Relaxed structures: Li6AgZn

Films of Li6AgZn with (10-10) faces were cut to different thicknesses. Each has the bulk's composition, and bare surfaces. Indices refer to the conventional cell of the ordered crystal (R-3m). On the cubic axes of the simpler crystal in which Zn and Ag aren't told apart, (10-10) is of the type {211}. The in-plane lattice was held at the bulk's, and all atoms relaxed.

The (10-10) surface of Li6AgZn (R-3m), 3.9 Å film, relaxed in PBEsol:
24
Lattice="22.0272 0 0 0 4.4981 0 0 0 15.5967" pbc="T T F"
Li 9.93 2.249 5.679
Li 20.953 2.249 5.757
Li 5.273 2.249 6.193
Li 16.346 2.249 6.227
Li 2.325 2.249 6.715
Li 13.348 2.249 6.7
Zn 7.806 2.249 7.373
Ag 18.855 2.249 7.464
Li 0.949 0 7.846
Ag 3.671 0 7.798
Li 6.394 0 7.751
Li 9.165 0 7.757
Li 11.944 0 7.78
Zn 14.685 0 7.798
Li 17.426 0 7.817
Li 20.205 0 7.839
Ag 10.514 2.249 8.133
Zn 21.563 2.249 8.224
Li 5.017 2.249 8.882
Li 16.021 2.249 8.897
Li 2.069 2.249 9.404
Li 13.023 2.249 9.37
Li 8.417 2.249 9.839
Li 19.439 2.249 9.917

The (10-10) surface of Li6AgZn (R-3m), 5.2 Å film, relaxed in PBEsol:
32
Lattice="22.0272 0 0 0 4.4981 0 0 0 16.8951" pbc="T T F"
Li 7.697 0 6.304
Li 2.984 2.249 6.272
Li 5.889 2.249 6.337
Li 18.821 0 6.43
Li 21.393 2.249 6.363
Li 13.864 2.249 6.464
Li 10.262 2.249 6.567
Li 16.941 2.249 6.66
Ag 4.252 0 7.577
Li 1.512 0 7.666
Li 12.225 0 7.844
Zn 14.969 0 7.795
Li 20.863 0 8.044
Li 9.518 0 8.209
Zn 7.983 2.249 8.152
Ag 19.249 2.249 8.183
Zn 6.702 0 8.743
Ag 17.463 0 8.712
Li 5.167 2.249 8.686
Li 15.849 2.249 8.851
Li 2.46 2.249 9.051
Zn 21.743 2.249 9.1
Li 13.173 2.249 9.229
Ag 10.433 2.249 9.318
Li 19.771 0 10.235
Li 4.423 0 10.328
Li 0.821 0 10.431
Li 15.319 0 10.532
Li 17.891 2.249 10.465
Li 8.796 0 10.558
Li 11.701 0 10.624
Li 6.988 2.249 10.591

The (10-10) surface of Li6AgZn (R-3m), 6.5 Å film, relaxed in PBEsol:
40
Lattice="22.0272 0 0 0 4.4981 0 0 0 18.1935" pbc="T T F"
Li 13.489 2.249 4.957
Li 16.455 2.249 5.458
Zn 14.921 0 6.344
Li 10.574 2.249 6.438
Li 21.771 2.249 6.383
Ag 18.996 2.249 6.505
Li 3.119 2.249 6.608
Li 17.589 0 7.031
Li 6.042 2.249 7.161
Li 12.43 0 7.412
Li 14.128 2.249 7.461
Li 20.297 0 7.602
Li 1.272 0 7.86
Li 9.697 0 8.102
Ag 4.115 0 8.292
Zn 8.485 2.249 8.335
Li 16.752 2.249 8.389
Li 6.893 0 8.99
Li 19.341 2.249 9.02
Zn 0 2.249 9.097
Ag 11.014 2.249 9.097
Li 15.134 0 9.204
Li 2.686 2.249 9.174
Li 5.275 2.249 9.805
Ag 17.913 0 9.901
Zn 13.542 2.249 9.859
Li 12.33 0 10.091
Li 20.755 0 10.334
Li 1.73 0 10.592
Li 7.899 2.249 10.733
Li 9.598 0 10.782
Li 15.985 2.249 11.033
Li 4.438 0 11.163
Li 18.908 2.249 11.586
Ag 3.031 2.249 11.688
Zn 7.106 0 11.849
Li 0.256 2.249 11.81
Li 11.453 2.249 11.756
Li 5.572 2.249 12.736
Li 8.538 2.249 13.236
